Relaxed structures: PbSe3

In PbSe3, one Se atom in 24 (2-fold site) was replaced by P or Sb. All runs used one cell of 32 atoms, in which the atoms and the lattice relaxed.

PbSe3 (Pnma), relaxed in r2SCAN:
{"group": "Pnma", "cell": {"a": 8.925, "b": 7.541, "c": 7.088}, "sites": [["Pb", "4c", 0.1273, 0.25, 0.1097], ["Se", "4c", 0.0465, 0.25, 0.5767], ["Se", "8d", 0.1316, 0.0042, 0.7587]]}

PbSe3 (Pnma), relaxed in PBEsol:
{"group": "Pnma", "cell": {"a": 8.631, "b": 7.432, "c": 6.948}, "sites": [["Pb", "4c", 0.1263, 0.25, 0.0883], ["Se", "4c", 0.0272, 0.25, 0.5396], ["Se", "8d", 0.1238, 0.501, 0.7358]]}

PbSe3 (Pnma), relaxed in PBE0:
{"group": "Pnma", "cell": {"a": 9.225, "b": 7.452, "c": 7.066}, "sites": [["Pb", "4c", 0.128, 0.25, 0.1183], ["Se", "4c", 0.0462, 0.25, 0.5843], ["Se", "8d", 0.1308, 0.0046, 0.7647]]}

PbSe3 (Pnma), relaxed in HSE06:
{"group": "Pnma", "cell": {"a": 9.175, "b": 7.468, "c": 7.063}, "sites": [["Pb", "4c", 0.1296, 0.25, 0.1164], ["Se", "4c", 0.0457, 0.25, 0.5811], ["Se", "8d", 0.1291, 0.0045, 0.7624]]}

P substituting for Se (2-fold site) in PbSe3 (Pnma), 1 in 24, relaxed in r2SCAN:
32
Lattice="-0.1172 7.5631 7.1684 -0.1172 -7.5631 7.1684 8.5746 0 7.0166" pbc="T T T"
Se 1.092 -0.011 1.703
Se 0.539 -1.891 3.058
Se 3.007 0.193 5.172
Pb 1.107 5.672 6.381
Se 3.895 1.965 6.508
Pb 1.387 -1.891 6.691
P 4.496 -1.891 7.539
Se 5.242 -3.645 8.736
Se 5.242 -0.137 8.736
Se 0.975 3.792 8.871
Se 0.881 -3.778 8.991
Se 0.881 -0.004 8.991
Se 5.363 3.85 9.018
Pb 3.118 -5.707 9.839
Pb 3.118 1.925 9.839
Se 0.17 -1.891 10.268
Se 8.022 1.857 11.163
Pb 5.366 -1.891 11.331
Pb 5.085 5.672 11.783
Se 2.89 3.588 12.34
Se 3.077 -3.754 12.351
Se 3.077 -0.028 12.351
Se 7.462 -3.76 12.504
Se 7.462 -0.022 12.504
Se 7.371 3.733 12.477
Se 3.778 1.817 13.676
Se 4.531 -1.891 14.846
Pb 7.203 -5.631 14.911
Pb 7.203 1.85 14.911
Se 5.245 -0.069 16.186
Se 7.905 1.924 18.332
Se 7.254 0.049 19.645

P substituting for Se (2-fold site) in PbSe3 (Pnma), 1 in 24, relaxed in PBEsol:
32
Lattice="-0.082 7.4627 6.939 -0.082 -7.4627 6.939 8.4706 0 6.8323" pbc="T T T"
Se 1.016 0.028 1.806
Se 0.328 -1.866 3.2
Se 3.026 0.17 5.1
Pb 1.073 5.597 6.303
Pb 1.363 -1.866 6.532
Se 3.987 1.903 6.502
P 4.394 -1.866 7.187
Se 5.181 -3.622 8.399
Se 5.181 -0.109 8.399
Se 5.251 3.765 8.616
Se 0.934 3.703 8.745
Se 0.86 -3.74 8.811
Se 0.86 0.009 8.811
Pb 3.102 -5.591 9.626
Pb 3.102 1.859 9.626
Se 0.018 -1.866 10.158
Se 8.143 1.845 10.639
Pb 5.32 -1.866 10.958
Pb 5.049 5.597 11.257
Se 7.48 -3.676 12.005
Se 7.48 -0.056 12.005
Se 2.944 3.562 12.039
Se 7.343 3.724 11.983
Se 3.131 -3.668 12.107
Se 3.131 -0.063 12.107
Se 3.905 1.828 13.441
Se 4.388 -1.866 14.153
Pb 7.211 -5.543 14.398
Pb 7.211 1.811 14.398
Se 5.169 -0.034 15.555
Se 8.061 1.887 17.578
Se 7.261 0.008 18.922

P substituting for Se (2-fold site) in PbSe3 (Pnma), 1 in 24, relaxed in HSE06 (doubtful: it relaxed to a cell whose proportions differ from the given one's by over 8%):
32
Lattice="0.0272 7.4129 7.0056 0.0272 -7.4129 7.0056 9.3123 0 7.0419" pbc="T T T"
Se 1.263 -0.006 1.642
Se 0.501 -1.853 2.899
Se 3.34 0.082 5.099
Pb 1.173 -1.853 6.222
Se 4.256 1.865 6.36
P 5.106 -1.853 7.636
Se 1.291 3.712 8.648
Se 1.202 -3.691 8.694
Se 1.202 -0.015 8.694
Se 5.884 -3.61 8.765
Se 5.884 -0.097 8.765
Se 5.93 3.735 8.959
Pb 3.543 -5.597 9.605
Pb 3.543 1.891 9.605
Se 0.399 -1.853 9.946
Se 8.925 1.846 11.155
Pb 5.908 -1.853 11.318
Pb 5.716 5.56 11.681
Se 3.512 -3.701 12.119
Se 3.512 -0.006 12.119
Se 3.367 3.625 12.105
Se 8.111 -3.735 12.431
Se 8.111 0.028 12.431
Se 8.131 3.679 12.411
Pb 1.242 -1.853 13.14
Se 4.283 1.841 13.365
Se 5.189 -1.853 14.688
Pb 8.151 -5.546 14.905
Pb 8.151 1.839 14.905
Se 5.957 -0.029 15.964
Se 8.953 1.86 18.16
Se 8.158 0.028 19.417

Sb substituting for Se (2-fold site) in PbSe3 (Pnma), 1 in 24, spin-polarized, relaxed in r2SCAN:
32
Lattice="0.1327 7.583 7.1974 0.1327 -7.583 7.1974 8.9001 0 7.363" pbc="T T T"
Se 1.188 -0.064 1.746
Se 0.435 -1.896 3.073
Se 3.349 0.016 5.368
Pb 1.197 -1.896 6.41
Pb 1.153 5.687 6.446
Se 4.001 1.881 6.702
Sb 5.212 -1.896 7.733
Se 1.329 -3.722 8.932
Se 1.329 -0.069 8.932
Se 1.321 3.856 8.944
Se 5.645 3.808 9.09
Se 5.757 -3.839 9.324
Se 5.757 0.047 9.324
Pb 3.374 -5.69 10.124
Pb 3.374 1.899 10.124
Se 0.568 -1.896 10.257
Se 8.606 1.909 11.515
Pb 5.821 5.687 11.501
Pb 5.792 -1.896 11.699
Se 3.442 -3.823 12.618
Se 3.442 0.032 12.618
Se 3.481 3.776 12.565
Se 7.868 -3.862 12.823
Se 7.868 0.071 12.823
Se 7.787 3.751 12.821
Se 4.134 1.91 13.9
Se 5.069 -1.896 15.008
Pb 7.958 -5.697 15.344
Pb 7.958 1.905 15.344
Se 5.778 -0.016 16.287
Se 8.738 1.882 18.712
Se 7.919 0.041 20.018

Sb substituting for Se (2-fold site) in PbSe3 (Pnma), 1 in 24, spin-polarized, relaxed in PBEsol:
32
Lattice="0.1205 7.5107 7.0605 0.1205 -7.5107 7.0605 8.5234 0 7.2148" pbc="T T T"
Se 1.074 -0.052 1.83
Se 0.261 -1.878 3.242
Se 3.331 -0.059 5.488
Pb 1.127 -1.878 6.439
Pb 1.079 5.633 6.45
Se 4.013 1.864 6.845
Sb 5.079 -1.878 7.251
Se 5.31 3.734 8.726
Se 1.217 -3.708 8.906
Se 1.217 -0.048 8.906
Se 1.195 3.807 8.891
Se 5.399 -3.868 8.956
Se 5.399 0.113 8.956
Pb 3.187 -5.678 10.122
Pb 3.187 1.923 10.122
Se 0.4 -1.878 10.283
Pb 5.62 5.633 11.003
Se 8.338 1.878 11.084
Pb 5.506 -1.878 11.27
Se 7.559 -3.788 12.439
Se 7.559 0.033 12.439
Se 3.351 -3.772 12.536
Se 3.351 0.016 12.536
Se 7.476 3.741 12.456
Se 3.452 3.814 12.549
Se 4.133 1.892 13.906
Se 4.658 -1.878 14.435
Pb 7.633 -5.653 14.929
Pb 7.633 1.897 14.929
Se 5.43 0.021 15.787
Se 8.459 1.877 18.145
Se 7.596 0.014 19.516

Sb substituting for Se (2-fold site) in PbSe3 (Pnma), 1 in 24, spin-polarized, relaxed in PBE0:
32
Lattice="0.0958 7.488 7.1507 0.0958 -7.488 7.1507 9.2072 0 7.264" pbc="T T T"
Se 1.197 -0.058 1.698
Se 0.419 -1.872 2.998
Se 3.474 0.019 5.275
Pb 1.238 -1.872 6.288
Pb 1.2 5.616 6.339
Se 4.161 1.856 6.595
Sb 5.337 -1.872 7.706
Se 1.318 -3.678 8.825
Se 1.318 -0.066 8.825
Se 1.292 3.802 8.849
Se 5.792 3.765 9.022
Se 5.912 -3.796 9.283
Se 5.912 0.052 9.283
Pb 3.459 -5.622 9.966
Pb 3.459 1.878 9.966
Se 0.541 -1.872 10.132
Se 8.871 1.894 11.448
Pb 5.982 5.616 11.447
Pb 5.941 -1.872 11.665
Se 3.57 3.725 12.426
Se 3.511 -3.791 12.476
Se 3.511 0.047 12.476
Se 8.119 -3.809 12.733
Se 8.119 0.065 12.733
Se 8.039 3.704 12.736
Se 4.257 1.888 13.746
Se 5.136 -1.872 14.913
Pb 8.152 -5.619 15.27
Pb 8.152 1.875 15.27
Se 5.888 -0.021 16.173
Se 8.967 1.85 18.599
Se 8.135 0.04 19.887

Sb substituting for Se (2-fold site) in PbSe3 (Pnma), 1 in 24, spin-polarized, relaxed in HSE06:
32
Lattice="0.0971 7.4926 7.136 0.0971 -7.4926 7.136 9.199 0 7.2507" pbc="T T T"
Se 1.182 -0.055 1.705
Se 0.409 -1.873 3.006
Se 3.487 0.015 5.28
Pb 1.246 -1.873 6.283
Pb 1.201 5.619 6.331
Se 4.171 1.86 6.598
Sb 5.332 -1.873 7.67
Se 1.305 -3.682 8.822
Se 1.305 -0.064 8.822
Se 1.279 3.802 8.841
Se 5.776 3.763 8.993
Se 5.899 -3.805 9.25
Se 5.899 0.059 9.25
Pb 3.449 -5.625 9.955
Pb 3.449 1.879 9.955
Se 0.527 -1.873 10.128
Se 8.872 1.893 11.411
Pb 5.982 5.619 11.419
Pb 5.94 -1.873 11.631
Se 3.584 3.731 12.416
Se 3.522 -3.789 12.463
Se 3.522 0.043 12.463
Se 8.125 -3.805 12.695
Se 8.125 0.059 12.695
Se 8.041 3.707 12.699
Se 4.268 1.886 13.734
Se 5.127 -1.873 14.871
Pb 8.142 -5.621 15.233
Pb 8.142 1.875 15.233
Se 5.873 -0.017 16.129
Se 8.969 1.853 18.547
Se 8.138 0.039 19.835
